Relaxed structures: Sn4S5Se3

In Sn4S5Se3, a fraction x of the S atoms was replaced by Te. Every composition used one cell of 12 atoms with 5 of these sites, and the atoms and the lattice relaxed.

Sn4S5Se3 (P3m1), relaxed in rVV10 (our DFT code):
{"group": "P3m1", "cell": {"a": 7.625, "c": 5.93}, "sites": [["S", "1a", 0, 0, 0.254], ["S", "1c", "2/3", "1/3", 0.7585], ["S", "3d", 0.5008, 0.0015, 0.2565], ["Se", "3d", 0.1676, 0.3352, 0.7312], ["Sn", "1b", "1/3", "2/3", 0.0099], ["Sn", "3d", 0.3355, 0.1677, 0.0049]]}

Sn4S5Se3 (P3m1), relaxed in LDA (VASP):
{"group": "P3m1", "cell": {"a": 7.405, "c": 5.78}, "sites": [["S", "1a", 0, 0, 0.2568], ["S", "1c", "2/3", "1/3", 0.7553], ["S", "3d", 0.5008, 0.0015, 0.2592], ["Se", "3d", 0.1677, 0.3354, 0.7289], ["Sn", "1b", "1/3", "2/3", 0.0098], ["Sn", "3d", 0.3351, 0.1676, 0.0047]]}

Sn4S5Se3 (P3m1), relaxed in BEEF-vdW (VASP) (doubtful: it relaxed to a cell whose proportions differ from the given one's by over 8%):
{"group": "P3m1", "cell": {"a": 7.575, "c": 6.542}, "sites": [["S", "1a", 0, 0, 0.7838], ["S", "1b", "1/3", "2/3", 0.2285], ["S", "3d", 0.3329, 0.1665, 0.2304], ["Se", "3d", 0.5006, 0.0011, 0.7576], ["Sn", "1c", "2/3", "1/3", 0.0075], ["Sn", "3d", 0.1657, 0.3314, 0.0054]]}

Sn4S5Se3 (P3m1), relaxed in r2SCAN+D3(BJ) (VASP):
{"group": "P3m1", "cell": {"a": 7.442, "c": 6.06}, "sites": [["S", "1a", 0, 0, 0.2434], ["S", "1c", "2/3", "1/3", 0.768], ["S", "3d", 0.5005, 0.0009, 0.2458], ["Se", "3d", 0.1674, 0.3347, 0.7424], ["Sn", "1b", "1/3", "2/3", 0.0086], ["Sn", "3d", 0.3352, 0.1676, 0.0051]]}

Sn4Te2S3Se3 (P3m1), relaxed in rVV10 (our DFT code):
{"group": "P3m1", "cell": {"a": 7.885, "c": 6.102}, "sites": [["S", "3d", 0.3326, 0.1663, 0.244], ["Se", "3d", 0.5018, 0.0036, 0.7444], ["Sn", "1c", "2/3", "1/3", 0.0115], ["Sn", "3d", 0.1653, 0.3306, 0.0046], ["Te", "1a", 0, 0, 0.6992], ["Te", "1b", "1/3", "2/3", 0.3102]]}

Sn4Te2S3Se3 (P3m1), relaxed in LDA (VASP):
{"group": "P3m1", "cell": {"a": 7.639, "c": 5.957}, "sites": [["S", "3d", 0.3322, 0.1661, 0.2458], ["Se", "3d", 0.5017, 0.0035, 0.7431], ["Sn", "1c", "2/3", "1/3", 0.0113], ["Sn", "3d", 0.1654, 0.3308, 0.0044], ["Te", "1a", 0, 0, 0.6965], ["Te", "1b", "1/3", "2/3", 0.3124]]}

Sn4Te2S3Se3 (P3m1), relaxed in BEEF-vdW (VASP) (doubtful: it relaxed to a cell whose proportions differ from the given one's by over 8%):
{"group": "P3m1", "cell": {"a": 7.815, "c": 6.725}, "sites": [["S", "3d", 0.333, 0.1665, 0.2183], ["Se", "3d", 0.001, 0.5005, 0.7699], ["Sn", "1c", "2/3", "1/3", 0.0048], ["Sn", "3d", 0.1654, 0.3307, 0.0062], ["Te", "1a", 0, 0, 0.7283], ["Te", "1b", "1/3", "2/3", 0.2837]]}

Sn4Te2S3Se3 (P3m1), relaxed in r2SCAN+D3(BJ) (VASP):
{"group": "P3m1", "cell": {"a": 7.671, "c": 6.312}, "sites": [["S", "3d", 0.3326, 0.1663, 0.2305], ["Se", "3d", 0.5006, 0.0013, 0.7587], ["Sn", "1c", "2/3", "1/3", 0.0079], ["Sn", "3d", 0.1653, 0.3307, 0.0053], ["Te", "1a", 0, 0, 0.7138], ["Te", "1b", "1/3", "2/3", 0.2948]]}

Sn4Te3S2Se3 (Cm), relaxed in LDA (VASP):
{"group": "Cm", "cell": {"a": 13.416, "b": 7.725, "c": 6.034, "beta": 91.48}, "sites": [["S", "4b", 0.2429, 0.2465, 0.7626], ["Se", "2a", 0.1723, 0, 0.2674], ["Se", "4b", 0.416, 0.2525, 0.254], ["Sn", "2a", 0.3289, 0, 0.9946], ["Sn", "2a", 0.3318, 0.5, 0.98], ["Sn", "4b", 0.0861, 0.2486, 0.0113], ["Te", "2a", 0.0018, 0, 0.6965], ["Te", "2a", 0.1782, 0.5, 0.3054], ["Te", "2a", 0.497, 0, 0.7004]]}

Sn4Te3S2Se3 (Cm), relaxed in BEEF-vdW (VASP) (doubtful: it relaxed to a cell whose proportions differ from the given one's by over 8%):
{"group": "Cm", "cell": {"a": 13.718, "b": 7.938, "c": 6.781, "beta": 91.33}, "sites": [["S", "4b", 0.2548, 0.2509, 0.2096], ["Se", "2a", 0.3301, 0.5, 0.7634], ["Se", "4b", 0.0811, 0.2492, 0.7705], ["Sn", "2a", 0.1677, 0, 0.0055], ["Sn", "2a", 0.1699, 0.5, 0.0023], ["Sn", "4b", 0.414, 0.2516, 0.9979], ["Te", "2a", 0.0018, 0, 0.2745], ["Te", "2a", 0.0034, 0.5, 0.2722], ["Te", "2a", 0.3275, 0, 0.7261]]}

Sn4Te3S2Se3 (Cm), relaxed in r2SCAN+D3(BJ) (VASP):
{"group": "Cm", "cell": {"a": 13.439, "b": 7.814, "c": 6.411, "beta": 91.55}, "sites": [["S", "4b", 0.2551, 0.2516, 0.2197], ["Se", "2a", 0.3297, 0.5, 0.7532], ["Se", "4b", 0.0815, 0.2487, 0.7619], ["Sn", "2a", 0.1678, 0, 0.0085], ["Sn", "2a", 0.1701, 0.5, 0.002], ["Sn", "4b", 0.4142, 0.2518, 0.9967], ["Te", "2a", 0.0009, 0, 0.2838], ["Te", "2a", 0.0033, 0.5, 0.2799], ["Te", "2a", 0.3264, 0, 0.7158]]}

Sn4Te4SSe3 (Cm), relaxed in rVV10 (our DFT code):
{"group": "Cm", "cell": {"a": 14.609, "b": 8.488, "c": 5.629, "beta": 91.37}, "sites": [["S", "2a", 0.0016, 0.5, 0.2423], ["Se", "2a", 0.1627, 0, 0.724], ["Se", "4b", 0.4161, 0.2451, 0.7107], ["Sn", "2a", 0.335, 0.5, 0.9904], ["Sn", "2a", 0.3447, 0, 0.9863], ["Sn", "4b", 0.0778, 0.2519, 0.0056], ["Te", "2a", 0.0002, 0, 0.3241], ["Te", "2a", 0.1639, 0.5, 0.6655], ["Te", "4b", 0.2521, 0.2478, 0.3175]]}

Sn4Te4SSe3 (Cm), relaxed in LDA (VASP):
{"group": "Cm", "cell": {"a": 14.019, "b": 8.142, "c": 5.521, "beta": 90.88}, "sites": [["S", "2a", 0.0003, 0.5, 0.2455], ["Se", "2a", 0.1646, 0, 0.7244], ["Se", "4b", 0.4181, 0.2457, 0.7097], ["Sn", "2a", 0.3341, 0.5, 0.9847], ["Sn", "2a", 0.342, 0, 0.9859], ["Sn", "4b", 0.079, 0.2516, 0.0076], ["Te", "2a", 0.1603, 0.5, 0.6692], ["Te", "2a", 0.4975, 0.5, 0.3235], ["Te", "4b", 0.2535, 0.2473, 0.3161]]}

Sn4Te5Se3 (P3m1), relaxed in LDA (VASP):
{"group": "P3m1", "cell": {"a": 8.302, "c": 5.489}, "sites": [["Se", "3d", 0.002, 0.501, 0.709], ["Sn", "1c", "2/3", "1/3", 0.9661], ["Sn", "3d", 0.1705, 0.341, 0.9974], ["Te", "1a", 0, 0, 0.6679], ["Te", "1b", "1/3", "2/3", 0.3185], ["Te", "3d", 0.3404, 0.1702, 0.3095]]}

Sn4Te5Se3 (P3m1), relaxed in BEEF-vdW (VASP):
{"group": "P3m1", "cell": {"a": 8.567, "c": 5.748}, "sites": [["Se", "3d", 0.167, 0.3341, 0.7231], ["Sn", "1b", "1/3", "2/3", 0.9682], ["Sn", "3d", 0.3266, 0.1633, 0.9973], ["Te", "1a", 0, 0, 0.3008], ["Te", "1c", "2/3", "1/3", 0.6586], ["Te", "3d", 0.0031, 0.5015, 0.3037]]}
